Relaxed structures: In5P2As3

Films of In5P2As3 with (11-20) faces were cut to different thicknesses. Each has the bulk's composition, and bare surfaces. Indices refer to the conventional cell of the ordered crystal (R3m). On the cubic axes of the simpler crystal in which P and As aren't told apart, (11-20) is of the type {110}. The in-plane lattice was held at the bulk's, and all atoms relaxed.

In5P2As3 (R3m), relaxed in PBE (Quantum ESPRESSO):
{"group": "R3m", "cell": {"a": 4.309, "c": 52.778}, "sites": [["As", "3a", 0, 0, 0.3992], ["As", "3a", 0, 0, 0.5999], ["As", "3a", 0, 0, 0.8006], ["In", "3a", 0, 0, 0.1516], ["In", "3a", 0, 0, 0.3484], ["In", "3a", 0, 0, 0.5492], ["In", "3a", 0, 0, 0.75], ["In", "3a", 0, 0, 0.9508], ["P", "3a", 0, 0, 0.2005], ["P", "3a", 0, 0, 0.9997]]}

The (11-20) surface of In5P2As3 (R3m), 4.3 Å film, relaxed in PBE (Quantum ESPRESSO):
20
Lattice="17.7676 0.0001 0 -1.0449 7.3893 0 0 0 15.1555" pbc="T T F"
As 14.267 0.611 6.17
As 10.068 4.977 6.162
As 2.765 6.491 6.173
P 6.953 2.03 6.349
P -0.362 3.553 6.349
In 16.589 1.309 7.249
In 12.392 5.705 7.229
In 9.23 2.714 7.272
In 1.919 4.225 7.268
In 5.089 7.179 7.256
In 2.442 0.531 7.887
In 12.915 2.011 7.926
In 5.611 3.484 7.9
In 16.067 5.003 7.906
In 8.707 6.409 7.884
P 6.43 5.725 8.806
P -0.884 7.248 8.806
As 10.591 1.283 8.994
As 3.288 2.796 8.982
As 13.744 4.306 8.986

The (11-20) surface of In5P2As3 (R3m), 6.5 Å film, relaxed in PBE (Quantum ESPRESSO):
30
Lattice="17.7676 0.0001 0 -1.0449 7.3893 0 0 0 17.311" pbc="T T F"
As 14.135 0.785 6.202
As 9.851 5.204 6.203
As 2.591 6.693 6.208
P 6.778 2.198 6.345
P -0.523 3.696 6.344
In 12.379 5.702 6.838
In 16.641 1.279 6.903
In 9.212 2.724 6.859
In 1.912 4.221 6.856
In 5.101 7.178 6.908
In 2.762 0.153 8.656
As 10.599 1.305 8.656
In 13.289 1.629 8.656
As 3.286 2.8 8.656
In 5.962 3.153 8.656
As 13.745 4.291 8.656
In 16.427 4.648 8.656
P 6.394 5.75 8.656
In 8.998 6.052 8.656
P -0.885 7.241 8.656
In 16.641 1.279 10.408
In 5.101 7.178 10.403
In 9.212 2.724 10.452
In 1.912 4.221 10.455
In 12.379 5.702 10.473
P 6.778 2.198 10.966
P -0.523 3.696 10.968
As 14.135 0.785 11.109
As 9.851 5.204 11.108
As 2.591 6.693 11.103

The (11-20) surface of In5P2As3 (R3m), 8.6 Å film, relaxed in PBE (Quantum ESPRESSO):
40
Lattice="17.7676 0.0001 0 -1.0449 7.3893 0 0 0 19.4665" pbc="T T F"
As 9.877 5.183 6.142
As 14.137 0.779 6.151
As 2.606 6.674 6.157
P 6.763 2.196 6.361
P -0.508 3.69 6.358
In 12.349 5.75 6.949
In 16.578 1.322 7.041
In 9.165 2.774 6.981
In 1.892 4.266 6.992
In 5.047 7.215 7.05
In 2.666 0.251 8.465
In 13.174 1.736 8.469
In 16.362 4.727 8.546
In 8.926 6.147 8.465
In 5.89 3.231 8.56
As 10.529 1.362 8.738
As 13.707 4.348 8.732
P 6.364 5.796 8.722
P -0.939 7.292 8.726
As 3.238 2.85 8.757
As 14.229 0.653 10.734
P 6.886 2.101 10.745
P -0.416 3.597 10.741
As 10.007 5.056 10.728
As 2.715 6.545 10.709
In 16.885 1.032 10.921
In 5.367 6.925 10.907
In 9.449 2.452 11.002
In 2.143 3.946 11.001
In 12.652 5.43 10.998
In 5.57 3.52 12.416
In 16.055 5.017 12.425
In 2.414 0.572 12.475
In 12.871 2.055 12.517
In 8.642 6.469 12.485
P 6.24 5.891 13.105
P -1.031 7.385 13.109
As 10.4 1.489 13.324
As 3.129 2.979 13.31
As 13.614 4.474 13.316
